Relaxed structures: Rh3Cu4

In Rh3Cu4, a fraction x of the Cu atoms was replaced by Ag. Every composition used one cell of 14 atoms with 8 of these sites, and the atoms and the lattice relaxed.

Rh3Cu4 (I4/mmm), relaxed in PBEsol:
{"group": "I4/mmm", "cell": {"a": 2.662, "c": 24.453}, "sites": [["Cu", "4e", 0, 0, 0.1386], ["Cu", "4e", 0, 0, 0.4277], ["Rh", "2a", 0, 0, 0], ["Rh", "4e", 0, 0, 0.2871]]}

Rh3Cu3Ag (Cmcm), relaxed in PBEsol:
{"group": "Cmcm", "cell": {"a": 3.784, "b": 25.704, "c": 3.784}, "sites": [["Ag", "4c", 0, 0.113, 0.75], ["Cu", "4c", 0, 0.1818, 0.25], ["Cu", "4c", 0, 0.3182, 0.25], ["Cu", "4c", 0, 0.3893, 0.75], ["Rh", "4c", 0, 0.0347, 0.25], ["Rh", "4c", 0, 0.2499, 0.75], ["Rh", "4c", 0, 0.4653, 0.25]]}

Rh3Cu2Ag2 (Cmcm), spin-polarized, relaxed in PBEsol:
{"group": "Cmcm", "cell": {"a": 3.807, "b": 27.266, "c": 3.751}, "sites": [["Ag", "4c", 0, 0.1771, 0.25], ["Ag", "4c", 0, 0.3929, 0.75], ["Cu", "4c", 0, 0.1037, 0.75], ["Cu", "4c", 0, 0.3192, 0.25], ["Rh", "4c", 0, 0.0329, 0.25], ["Rh", "4c", 0, 0.2504, 0.75], ["Rh", "4c", 0, 0.4674, 0.25]]}

Rh6CuAg7 (Amm2), spin-polarized, relaxed in PBEsol:
{"group": "Amm2", "cell": {"a": 3.86, "b": 3.861, "c": 28.055}, "sites": [["Ag", "2a", 0, 0, 0.146], ["Ag", "2a", 0, 0, 0.5692], ["Ag", "2a", 0, 0, 0.8563], ["Ag", "2b", 0.5, 0, 0.0692], ["Ag", "2b", 0.5, 0, 0.3563], ["Ag", "2b", 0.5, 0, 0.646], ["Ag", "2b", 0.5, 0, 0.9277], ["Cu", "2a", 0, 0, 0.4316], ["Rh", "2a", 0, 0, 0.2818], ["Rh", "2a", 0, 0, 0.7205], ["Rh", "2a", 0, 0, 0.9964], ["Rh", "2b", 0.5, 0, 0.2205], ["Rh", "2b", 0.5, 0, 0.4964], ["Rh", "2b", 0.5, 0, 0.782]]}

Rh3Ag4 (I4/mmm), spin-polarized, relaxed in r2SCAN:
{"group": "I4/mmm", "cell": {"a": 2.762, "c": 28.85}, "sites": [["Ag", "4e", 0, 0, 0.1474], ["Ag", "4e", 0, 0, 0.4284], ["Rh", "2a", 0, 0, 0], ["Rh", "4e", 0, 0, 0.2796]]}

Rh3Ag4 (I4/mmm), spin-polarized, relaxed in PBEsol:
{"group": "I4/mmm", "cell": {"a": 2.742, "c": 28.428}, "sites": [["Ag", "4e", 0, 0, 0.1468], ["Ag", "4e", 0, 0, 0.4286], ["Rh", "2a", 0, 0, 0], ["Rh", "4e", 0, 0, 0.2801]]}
